Crystal record: Mg2CoCu3 (R-3m)

This crystal was built from Mg2CoZn3 (R-3m) by replacing Zn by Cu.

The geometry is from r2SCAN (our DFT code, 500 eV cutoff) under symmetry constraints. Values from the hybrid HSE06 (our DFT code), PBEsol (our DFT code) and the machine-learned potential PET-OMat-S follow a separate relaxation.

Computing times, on virtual CPUs of a shared AMD EPYC server
Method | k-points | One run
r2SCAN (our DFT code) | 9×9×9 | 47 s on 1 CPU
r2SCAN (VASP) | 9×9×9 | not given
PBEsol (our DFT code) | 9×9×9 | 26 s on 1 CPU
r2SCAN-L (VASP) | 9×9×9 | not given
r2SCAN+rVV10 (our DFT code) | 9×9×9 | 26 s on 1 CPU
HSE06 (our DFT code) | 7×7×7 | 49 s on 4 CPUs
HISS (our DFT code) | 7×7×7 | 50 s on 4 CPUs
PET-OMat-S | n/a | under 1 s on 1 CPU
One run is the wall time to compute the 6-atom cell from scratch, at fixed geometry with those k-points, plus any analysis of its bands, orbitals and charges, which differs between methods.

The properties listed below are for a state with no moment on Co. HSE06 tends to make a metal's bands too wide and its moments too large, so a GGA is often nearer to measurement. The density of states is a broadened average over interpolated bands, and can be 20% or more from the value at the Fermi level itself.

The crystal is trigonal (R-3m). Its primitive cell in extended XYZ format, in Å:
6
Lattice="2.4214 1.398 4.0312 -2.4214 1.398 4.0312 0 -2.796 4.0312" pbc="T T T"
Mg 0 0 4.505
Mg 0 0 7.588
Co 0 0 0
Cu 0 -1.398 2.016
Cu 1.211 0.699 2.016
Cu -1.211 0.699 2.016

Property | r2SCAN | HSE06 | PBEsol | PET-OMat-S
Formation energy (eV/atom) | 0.040 | 0.153 | −0.021 | −0.039
Volume per atom (Å³) | 13.65 | 14.00 | 13.53 | 14.01
Bulk modulus (GPa) | n/a | 101 | 116 | 98
Density of states within 0.4 eV of E_F (states/eV per atom) | 0.85 | 0.46 | 0.87 | n/a
Shear modulus (GPa) | n/a | n/a | 52 | 45
Debye temperature from elasticity (K) | n/a | n/a | 406 | 382

It has no band gap in r2SCAN. It has none in HSE06 or HISS either.

At 0 K, r2SCAN finds no imaginary vibration at the zone centre. In r2SCAN it is unstable against its elements.